Relaxed structures: Y6PtIn2

In Y6PtIn2, one In atom in 6 was replaced by Al, Ge or Pb. All runs used one cell of 27 atoms, in which the atoms and the lattice relaxed.

Y6PtIn2 (P-62m), relaxed in r2SCAN+SOC (our DFT code):
{"group": "P-62m", "cell": {"a": 8.658, "c": 3.91}, "sites": [["In", "2d", "1/3", "2/3", 0.5], ["Pt", "1a", 0, 0, 0], ["Y", "3f", 0, 0.3964, 0], ["Y", "3g", 0, 0.7568, 0.5]]}

Y6PtIn2 (P-62m), relaxed in mBEEF (VASP):
{"group": "P-62m", "cell": {"a": 8.677, "c": 3.916}, "sites": [["In", "2d", "1/3", "2/3", 0.5], ["Pt", "1a", 0, 0, 0], ["Y", "3f", 0, 0.6016, 0], ["Y", "3g", 0, 0.2413, 0.5]]}

Al substituting for In in Y6PtIn2 (P-62m), 1 in 6, relaxed in r2SCAN (our DFT code):
{"group": "P-6", "cell": {"a": 8.636, "c": 11.713}, "sites": [["Al", "1a", 0, 0, 0], ["In", "1c", "1/3", "2/3", 0], ["In", "2g", 0, 0, 0.3426], ["In", "2h", "1/3", "2/3", 0.3207], ["Pt", "1f", "2/3", "1/3", 0.5], ["Pt", "2i", "2/3", "1/3", 0.1657], ["Y", "3j", 0.421, 0.3347, 0], ["Y", "3k", 0.0696, 0.3441, 0.5], ["Y", "6l", 0.0587, 0.3223, 0.1646], ["Y", "6l", 0.4227, 0.3332, 0.3327]]}

Al substituting for In in Y6PtIn2 (P-62m), 1 in 6, relaxed in PBEsol (our DFT code):
{"group": "P-6", "cell": {"a": 8.537, "c": 11.437}, "sites": [["Al", "1a", 0, 0, 0], ["In", "1c", "1/3", "2/3", 0], ["In", "2g", 0, 0, 0.3431], ["In", "2h", "1/3", "2/3", 0.3196], ["Pt", "1f", "2/3", "1/3", 0.5], ["Pt", "2i", "2/3", "1/3", 0.1652], ["Y", "3j", 0.4179, 0.3346, 0], ["Y", "3k", 0.0693, 0.3449, 0.5], ["Y", "6l", 0.0577, 0.3229, 0.1645], ["Y", "6l", 0.42, 0.3329, 0.3326]]}

Al substituting for In in Y6PtIn2 (P-62m), 1 in 6, relaxed in r2SCAN+SOC (our DFT code):
{"group": "P-6", "cell": {"a": 8.621, "c": 11.733}, "sites": [["Al", "1a", 0, 0, 0], ["In", "1c", "1/3", "2/3", 0], ["In", "2g", 0, 0, 0.3423], ["In", "2h", "1/3", "2/3", 0.3212], ["Pt", "1f", "2/3", "1/3", 0.5], ["Pt", "2i", "2/3", "1/3", 0.1657], ["Y", "3j", 0.4211, 0.3345, 0], ["Y", "3k", 0.0686, 0.3438, 0.5], ["Y", "6l", 0.0581, 0.3225, 0.1646], ["Y", "6l", 0.4228, 0.3332, 0.3326]]}

Al substituting for In in Y6PtIn2 (P-62m), 1 in 6, relaxed in mBEEF (VASP):
{"group": "P-6", "cell": {"a": 8.657, "c": 11.73}, "sites": [["Al", "1a", 0, 0, 0], ["In", "1c", "1/3", "2/3", 0], ["In", "2g", 0, 0, 0.3277], ["In", "2h", "1/3", "2/3", 0.3335], ["Pt", "1f", "2/3", "1/3", 0.5], ["Pt", "2i", "2/3", "1/3", 0.1656], ["Y", "3j", 0.4216, 0.3304, 0], ["Y", "3k", 0.0644, 0.3302, 0.5], ["Y", "6l", 0.064, 0.3306, 0.1639], ["Y", "6l", 0.4259, 0.3346, 0.3325]]}

Al substituting for In in Y6PtIn2 (P-62m), 1 in 6, relaxed in HSE06 (our DFT code):
{"group": "P-6", "cell": {"a": 8.709, "c": 11.594}, "sites": [["Al", "1a", 0, 0, 0], ["In", "1c", "1/3", "2/3", 0], ["In", "2g", 0, 0, 0.3379], ["In", "2h", "1/3", "2/3", 0.3245], ["Pt", "1f", "2/3", "1/3", 0.5], ["Pt", "2i", "2/3", "1/3", 0.1652], ["Y", "3j", 0.4196, 0.3343, 0], ["Y", "3k", 0.0624, 0.3386, 0.5], ["Y", "6l", 0.0557, 0.3245, 0.1646], ["Y", "6l", 0.4226, 0.334, 0.3323]]}

Ge substituting for In in Y6PtIn2 (P-62m), 1 in 6, relaxed in r2SCAN (our DFT code):
{"group": "P-6", "cell": {"a": 8.574, "c": 11.746}, "sites": [["Ge", "1a", 0, 0, 0], ["In", "1c", "1/3", "2/3", 0], ["In", "2g", 0, 0, 0.3605], ["In", "2h", "1/3", "2/3", 0.3057], ["Pt", "1f", "2/3", "1/3", 0.5], ["Pt", "2i", "2/3", "1/3", 0.1647], ["Y", "3j", 0.4221, 0.3414, 0], ["Y", "3k", 0.0774, 0.3587, 0.5], ["Y", "6l", 0.0517, 0.3041, 0.1644], ["Y", "6l", 0.4235, 0.336, 0.3328]]}

Ge substituting for In in Y6PtIn2 (P-62m), 1 in 6, relaxed in PBEsol (our DFT code):
{"group": "P-6", "cell": {"a": 8.468, "c": 11.509}, "sites": [["Ge", "1a", 0, 0, 0], ["In", "1c", "1/3", "2/3", 0], ["In", "2g", 0, 0, 0.3603], ["In", "2h", "1/3", "2/3", 0.3048], ["Pt", "1f", "2/3", "1/3", 0.5], ["Pt", "2i", "2/3", "1/3", 0.1643], ["Y", "3j", 0.4189, 0.3397, 0], ["Y", "3k", 0.077, 0.3585, 0.5], ["Y", "6l", 0.0522, 0.3057, 0.1641], ["Y", "6l", 0.4213, 0.3357, 0.3327]]}

Ge substituting for In in Y6PtIn2 (P-62m), 1 in 6, relaxed in r2SCAN+SOC (our DFT code):
{"group": "P-6", "cell": {"a": 8.561, "c": 11.765}, "sites": [["Ge", "1a", 0, 0, 0], ["In", "1c", "1/3", "2/3", 0], ["In", "2g", 0, 0, 0.3602], ["In", "2h", "1/3", "2/3", 0.3067], ["Pt", "1f", "2/3", "1/3", 0.5], ["Pt", "2i", "2/3", "1/3", 0.1647], ["Y", "3j", 0.4221, 0.3406, 0], ["Y", "3k", 0.0762, 0.3583, 0.5], ["Y", "6l", 0.0515, 0.3049, 0.1644], ["Y", "6l", 0.4235, 0.3358, 0.3327]]}

Ge substituting for In in Y6PtIn2 (P-62m), 1 in 6, relaxed in mBEEF (VASP):
{"group": "P-6", "cell": {"a": 8.595, "c": 11.759}, "sites": [["Ge", "1a", 0, 0, 0], ["In", "1c", "1/3", "2/3", 0], ["In", "2g", 0, 0, 0.3595], ["In", "2h", "1/3", "2/3", 0.306], ["Pt", "1f", "2/3", "1/3", 0.5], ["Pt", "2i", "2/3", "1/3", 0.1649], ["Y", "3j", 0.4258, 0.3427, 0], ["Y", "3k", 0.0784, 0.3579, 0.5], ["Y", "6l", 0.0532, 0.304, 0.1641], ["Y", "6l", 0.4259, 0.3364, 0.3328]]}

Ge substituting for In in Y6PtIn2 (P-62m), 1 in 6, relaxed in HSE06 (our DFT code):
{"group": "P-6", "cell": {"a": 8.616, "c": 11.699}, "sites": [["Ge", "1a", 0, 0, 0], ["In", "1c", "1/3", "2/3", 0], ["In", "2g", 0, 0, 0.3603], ["In", "2h", "1/3", "2/3", 0.3041], ["Pt", "1f", "2/3", "1/3", 0.5], ["Pt", "2i", "2/3", "1/3", 0.1642], ["Y", "3j", 0.4217, 0.3443, 0], ["Y", "3k", 0.0735, 0.3566, 0.5], ["Y", "6l", 0.0478, 0.3034, 0.1649], ["Y", "6l", 0.4235, 0.3369, 0.3325]]}

Pb substituting for In in Y6PtIn2 (P-62m), 1 in 6, relaxed in r2SCAN (our DFT code):
{"group": "P-6", "cell": {"a": 8.672, "c": 11.722}, "sites": [["In", "1c", "1/3", "2/3", 0], ["In", "2g", 0, 0, 0.3464], ["In", "2h", "1/3", "2/3", 0.3272], ["Pb", "1a", 0, 0, 0], ["Pt", "1f", "2/3", "1/3", 0.5], ["Pt", "2i", "2/3", "1/3", 0.1668], ["Y", "3j", 0.4256, 0.3367, 0], ["Y", "3k", 0.0673, 0.3421, 0.5], ["Y", "6l", 0.0618, 0.3293, 0.1687], ["Y", "6l", 0.4236, 0.3332, 0.3339]]}

Pb substituting for In in Y6PtIn2 (P-62m), 1 in 6, relaxed in PBEsol (our DFT code):
{"group": "P-6", "cell": {"a": 8.573, "c": 11.454}, "sites": [["In", "1c", "1/3", "2/3", 0], ["In", "2g", 0, 0, 0.3454], ["In", "2h", "1/3", "2/3", 0.3275], ["Pb", "1a", 0, 0, 0], ["Pt", "1f", "2/3", "1/3", 0.5], ["Pt", "2i", "2/3", "1/3", 0.167], ["Y", "3j", 0.4229, 0.3361, 0], ["Y", "3k", 0.0659, 0.3413, 0.5], ["Y", "6l", 0.0614, 0.3299, 0.1687], ["Y", "6l", 0.4208, 0.3333, 0.3339]]}

Pb substituting for In in Y6PtIn2 (P-62m), 1 in 6, relaxed in r2SCAN+SOC (our DFT code):
{"group": "P-6", "cell": {"a": 8.652, "c": 11.747}, "sites": [["In", "1c", "1/3", "2/3", 0], ["In", "2g", 0, 0, 0.3478], ["In", "2h", "1/3", "2/3", 0.326], ["Pb", "1a", 0, 0, 0], ["Pt", "1f", "2/3", "1/3", 0.5], ["Pt", "2i", "2/3", "1/3", 0.1667], ["Y", "3j", 0.4257, 0.337, 0], ["Y", "3k", 0.0672, 0.3436, 0.5], ["Y", "6l", 0.0606, 0.3281, 0.1686], ["Y", "6l", 0.4236, 0.3331, 0.3338]]}

Pb substituting for In in Y6PtIn2 (P-62m), 1 in 6, relaxed in mBEEF (VASP):
{"group": "P-6", "cell": {"a": 8.68, "c": 11.752}, "sites": [["In", "1c", "1/3", "2/3", 0], ["In", "2g", 0, 0, 0.3437], ["In", "2h", "1/3", "2/3", 0.3281], ["Pb", "1a", 0, 0, 0], ["Pt", "1f", "2/3", "1/3", 0.5], ["Pt", "2i", "2/3", "1/3", 0.1669], ["Y", "3j", 0.4274, 0.3361, 0], ["Y", "3k", 0.0685, 0.3409, 0.5], ["Y", "6l", 0.0637, 0.3302, 0.1683], ["Y", "6l", 0.4256, 0.3332, 0.3337]]}

Pb substituting for In in Y6PtIn2 (P-62m), 1 in 6, relaxed in HSE06 (our DFT code):
{"group": "P-6", "cell": {"a": 8.72, "c": 11.654}, "sites": [["In", "1c", "1/3", "2/3", 0], ["In", "2g", 0, 0, 0.345], ["In", "2h", "1/3", "2/3", 0.3289], ["Pb", "1a", 0, 0, 0], ["Pt", "1f", "2/3", "1/3", 0.5], ["Pt", "2i", "2/3", "1/3", 0.1671], ["Y", "3j", 0.4252, 0.3367, 0], ["Y", "3k", 0.0627, 0.3397, 0.5], ["Y", "6l", 0.0586, 0.3304, 0.1685], ["Y", "6l", 0.423, 0.3334, 0.3339]]}
